Relaxed structures: Y3Pd4

Hydrostatic pressure was applied to Y3Pd4. The atoms and the lattice relaxed at each pressure.

Y3Pd4 (R-3), relaxed in PBE (VASP):
{"group": "R-3", "cell": {"a": 13.268, "c": 5.765}, "sites": [["Pd", "3a", 0, 0, 0], ["Pd", "3b", 0, 0, 0.5], ["Pd", "18f", 0.0521, 0.2699, 0.721], ["Y", "18f", 0.0407, 0.2103, 0.2357]]}

Y3Pd4 (R-3), at 1 GPa, relaxed in PBE (VASP):
{"group": "R-3", "cell": {"a": 13.217, "c": 5.748}, "sites": [["Pd", "3a", 0, 0, 0], ["Pd", "3b", 0, 0, 0.5], ["Pd", "18f", 0.0521, 0.2696, 0.7207], ["Y", "18f", 0.0409, 0.2106, 0.2355]]}

Y3Pd4 (R-3), at 1 GPa, relaxed in r2SCAN (VASP):
{"group": "R-3", "cell": {"a": 13.162, "c": 5.718}, "sites": [["Pd", "3a", 0, 0, 0], ["Pd", "3b", 0, 0, 0.5], ["Pd", "18f", 0.0523, 0.2703, 0.7216], ["Y", "18f", 0.0408, 0.2102, 0.2366]]}

Y3Pd4 (R-3), at 1 GPa, relaxed in LDA (SIESTA):
{"group": "R-3", "cell": {"a": 12.875, "c": 5.6}, "sites": [["Pd", "3a", 0, 0, 0], ["Pd", "3b", 0, 0, 0.5], ["Pd", "18f", 0.0522, 0.2689, 0.722], ["Y", "18f", 0.0415, 0.211, 0.2358]]}

Y3Pd4 (R-3), at 2 GPa, relaxed in PBE (VASP):
{"group": "R-3", "cell": {"a": 13.169, "c": 5.731}, "sites": [["Pd", "3a", 0, 0, 0], ["Pd", "3b", 0, 0, 0.5], ["Pd", "18f", 0.0521, 0.2693, 0.7205], ["Y", "18f", 0.0411, 0.2108, 0.2352]]}

Y3Pd4 (R-3), at 2 GPa, relaxed in r2SCAN (VASP):
{"group": "R-3", "cell": {"a": 13.117, "c": 5.704}, "sites": [["Pd", "3a", 0, 0, 0], ["Pd", "3b", 0, 0, 0.5], ["Pd", "18f", 0.0522, 0.27, 0.7214], ["Y", "18f", 0.041, 0.2104, 0.2364]]}

Y3Pd4 (R-3), at 2 GPa, relaxed in LDA (SIESTA):
{"group": "R-3", "cell": {"a": 12.837, "c": 5.587}, "sites": [["Pd", "3a", 0, 0, 0], ["Pd", "3b", 0, 0, 0.5], ["Pd", "18f", 0.0522, 0.2687, 0.7217], ["Y", "18f", 0.0416, 0.2112, 0.2355]]}

Y3Pd4 (R-3), at 4 GPa, relaxed in PBE (VASP):
{"group": "R-3", "cell": {"a": 13.078, "c": 5.701}, "sites": [["Pd", "3a", 0, 0, 0], ["Pd", "3b", 0, 0, 0.5], ["Pd", "18f", 0.0521, 0.2688, 0.72], ["Y", "18f", 0.0415, 0.2113, 0.2347]]}

Y3Pd4 (R-3), at 4 GPa, relaxed in r2SCAN (VASP):
{"group": "R-3", "cell": {"a": 13.032, "c": 5.676}, "sites": [["Pd", "3a", 0, 0, 0], ["Pd", "3b", 0, 0, 0.5], ["Pd", "18f", 0.0521, 0.2694, 0.7211], ["Y", "18f", 0.0412, 0.2108, 0.2359]]}

Y3Pd4 (R-3), at 4 GPa, relaxed in LDA (SIESTA):
{"group": "R-3", "cell": {"a": 12.764, "c": 5.564}, "sites": [["Pd", "3a", 0, 0, 0], ["Pd", "3b", 0, 0, 0.5], ["Pd", "18f", 0.0523, 0.2683, 0.7212], ["Y", "18f", 0.0419, 0.2116, 0.2351]]}
